Relaxed structures: Ta2MoGa

In Ta2MoGa, one Ga atom in 8 was replaced by Al or Sn. All runs used one cell of 32 atoms, in which the atoms and the lattice relaxed.

Ta2MoGa (P4/mmm), relaxed in BEEF-vdW (VASP):
{"group": "P4/mmm", "cell": {"a": 3.358, "c": 5.977}, "sites": [["Ga", "1d", 0.5, 0.5, 0.5], ["Mo", "1c", 0.5, 0.5, 0], ["Ta", "2g", 0, 0, 0.2483]]}

Ta2MoGa (P4/mmm), relaxed in r2SCAN+rVV10 (our DFT code):
{"group": "P4/mmm", "cell": {"a": 3.331, "c": 5.909}, "sites": [["Ga", "1d", 0.5, 0.5, 0.5], ["Mo", "1c", 0.5, 0.5, 0], ["Ta", "2g", 0, 0, 0.2491]]}

Ta2MoGa (P4/mmm), relaxed in HSE06 (our DFT code):
{"group": "P4/mmm", "cell": {"a": 3.342, "c": 5.919}, "sites": [["Ga", "1d", 0.5, 0.5, 0.5], ["Mo", "1c", 0.5, 0.5, 0], ["Ta", "2g", 0, 0, 0.2472]]}

Al substituting for Ga in Ta2MoGa (P4/mmm), 1 in 8, relaxed in r2SCAN (our DFT code):
{"group": "I4/mmm", "cell": {"a": 9.446, "c": 11.875}, "sites": [["Al", "2a", 0, 0, 0], ["Ga", "2b", 0, 0, 0.5], ["Ga", "4c", 0, 0.5, 0], ["Ga", "8h", 0.2486, 0.2486, 0], ["Mo", "4d", 0, 0.5, 0.25], ["Mo", "4e", 0, 0, 0.2501], ["Mo", "8f", 0.25, 0.25, 0.25], ["Ta", "16n", 0, 0.25, 0.3749], ["Ta", "16n", 0, 0.2508, 0.1265]]}

Al substituting for Ga in Ta2MoGa (P4/mmm), 1 in 8, relaxed in PBEsol (our DFT code):
{"group": "I4/mmm", "cell": {"a": 9.381, "c": 11.828}, "sites": [["Al", "2a", 0, 0, 0], ["Ga", "2b", 0, 0, 0.5], ["Ga", "4c", 0, 0.5, 0], ["Ga", "8h", 0.2486, 0.2486, 0], ["Mo", "4d", 0, 0.5, 0.25], ["Mo", "4e", 0, 0, 0.2502], ["Mo", "8f", 0.25, 0.25, 0.25], ["Ta", "16n", 0, 0.2499, 0.3748], ["Ta", "16n", 0, 0.251, 0.1268]]}

Al substituting for Ga in Ta2MoGa (P4/mmm), 1 in 8, relaxed in BEEF-vdW (VASP):
{"group": "I4/mmm", "cell": {"a": 9.493, "c": 11.978}, "sites": [["Al", "2a", 0, 0, 0], ["Ga", "2b", 0, 0, 0.5], ["Ga", "4c", 0, 0.5, 0], ["Ga", "8h", 0.2488, 0.2488, 0], ["Mo", "4d", 0, 0.5, 0.25], ["Mo", "4e", 0, 0, 0.2499], ["Mo", "8f", 0.25, 0.25, 0.25], ["Ta", "16n", 0, 0.25, 0.3746], ["Ta", "16n", 0, 0.2506, 0.1266]]}

Al substituting for Ga in Ta2MoGa (P4/mmm), 1 in 8, relaxed in r2SCAN+rVV10 (our DFT code):
{"group": "I4/mmm", "cell": {"a": 9.417, "c": 11.85}, "sites": [["Al", "2a", 0, 0, 0], ["Ga", "2b", 0, 0, 0.5], ["Ga", "4c", 0, 0.5, 0], ["Ga", "8h", 0.2486, 0.2486, 0], ["Mo", "4d", 0, 0.5, 0.25], ["Mo", "4e", 0, 0, 0.2501], ["Mo", "8f", 0.25, 0.25, 0.25], ["Ta", "16n", 0, 0.25, 0.375], ["Ta", "16n", 0, 0.2509, 0.1265]]}

Al substituting for Ga in Ta2MoGa (P4/mmm), 1 in 8, relaxed in HSE06 (our DFT code):
{"group": "I4/mmm", "cell": {"a": 9.448, "c": 11.862}, "sites": [["Al", "2a", 0, 0, 0], ["Ga", "2b", 0, 0, 0.5], ["Ga", "4c", 0, 0.5, 0], ["Ga", "8h", 0.2486, 0.2486, 0], ["Mo", "4d", 0, 0.5, 0.25], ["Mo", "4e", 0, 0, 0.25], ["Mo", "8f", 0.25, 0.25, 0.25], ["Ta", "16n", 0, 0.2501, 0.374], ["Ta", "16n", 0, 0.2505, 0.1272]]}

Sn substituting for Ga in Ta2MoGa (P4/mmm), 1 in 8, relaxed in r2SCAN (our DFT code):
{"group": "I4/mmm", "cell": {"a": 9.508, "c": 11.844}, "sites": [["Ga", "2b", 0, 0, 0.5], ["Ga", "4c", 0, 0.5, 0], ["Ga", "8h", 0.2497, 0.2497, 0.5], ["Mo", "4d", 0, 0.5, 0.25], ["Mo", "4e", 0, 0, 0.2515], ["Mo", "8f", 0.25, 0.25, 0.25], ["Sn", "2a", 0, 0, 0], ["Ta", "16n", 0, 0.2496, 0.3748], ["Ta", "16n", 0, 0.2547, 0.1274]]}

Sn substituting for Ga in Ta2MoGa (P4/mmm), 1 in 8, relaxed in PBEsol (our DFT code):
{"group": "I4/mmm", "cell": {"a": 9.44, "c": 11.798}, "sites": [["Ga", "2b", 0, 0, 0.5], ["Ga", "4c", 0, 0.5, 0], ["Ga", "8h", 0.2499, 0.2499, 0.5], ["Mo", "4d", 0, 0.5, 0.25], ["Mo", "4e", 0, 0, 0.2515], ["Mo", "8f", 0.25, 0.25, 0.25], ["Sn", "2a", 0, 0, 0], ["Ta", "16n", 0, 0.2496, 0.3747], ["Ta", "16n", 0, 0.2548, 0.1278]]}

Sn substituting for Ga in Ta2MoGa (P4/mmm), 1 in 8, relaxed in BEEF-vdW (VASP):
{"group": "I4/mmm", "cell": {"a": 9.555, "c": 11.953}, "sites": [["Ga", "2b", 0, 0, 0.5], ["Ga", "4c", 0, 0.5, 0], ["Ga", "8h", 0.2498, 0.2498, 0.5], ["Mo", "4d", 0, 0.5, 0.25], ["Mo", "4e", 0, 0, 0.2515], ["Mo", "8f", 0.25, 0.25, 0.25], ["Sn", "2a", 0, 0, 0], ["Ta", "16n", 0, 0.2496, 0.3746], ["Ta", "16n", 0, 0.2548, 0.1278]]}

Sn substituting for Ga in Ta2MoGa (P4/mmm), 1 in 8, relaxed in r2SCAN+rVV10 (our DFT code):
{"group": "I4/mmm", "cell": {"a": 9.478, "c": 11.815}, "sites": [["Ga", "2b", 0, 0, 0.5], ["Ga", "4c", 0, 0.5, 0], ["Ga", "8h", 0.2498, 0.2498, 0.5], ["Mo", "4d", 0, 0.5, 0.25], ["Mo", "4e", 0, 0, 0.2514], ["Mo", "8f", 0.25, 0.25, 0.25], ["Sn", "2a", 0, 0, 0], ["Ta", "16n", 0, 0.2496, 0.375], ["Ta", "16n", 0, 0.2546, 0.1273]]}

Sn substituting for Ga in Ta2MoGa (P4/mmm), 1 in 8, relaxed in HSE06 (our DFT code):
{"group": "I4/mmm", "cell": {"a": 9.515, "c": 11.819}, "sites": [["Ga", "2b", 0, 0, 0.5], ["Ga", "4c", 0, 0.5, 0], ["Ga", "8h", 0.2494, 0.2494, 0.5], ["Mo", "4d", 0, 0.5, 0.25], ["Mo", "4e", 0, 0, 0.2513], ["Mo", "8f", 0.25, 0.25, 0.25], ["Sn", "2a", 0, 0, 0], ["Ta", "16n", 0, 0.2496, 0.3738], ["Ta", "16n", 0, 0.2541, 0.128]]}
